Relaxed structures: Ba2ZrTiO6

In Ba2ZrTiO6, every Ba atom was replaced by Sr or Pb. Each began in the structure of Ba2ZrTiO6, and the atoms and the lattice relaxed within its symmetry.

Pb2ZrTiO6 (P4/mmm), held on the lattice of Ba2ZrTiO6, relaxed in PBE (Quantum ESPRESSO):
{"group": "P4/mmm", "cell": {"a": 4.147, "c": 8.224}, "sites": [["O", "2e", 0, 0.5, 0.5], ["O", "2f", 0, 0.5, 0], ["O", "2g", 0, 0, 0.2363], ["Pb", "2h", 0.5, 0.5, 0.234], ["Ti", "1a", 0, 0, 0], ["Zr", "1b", 0, 0, 0.5]]}
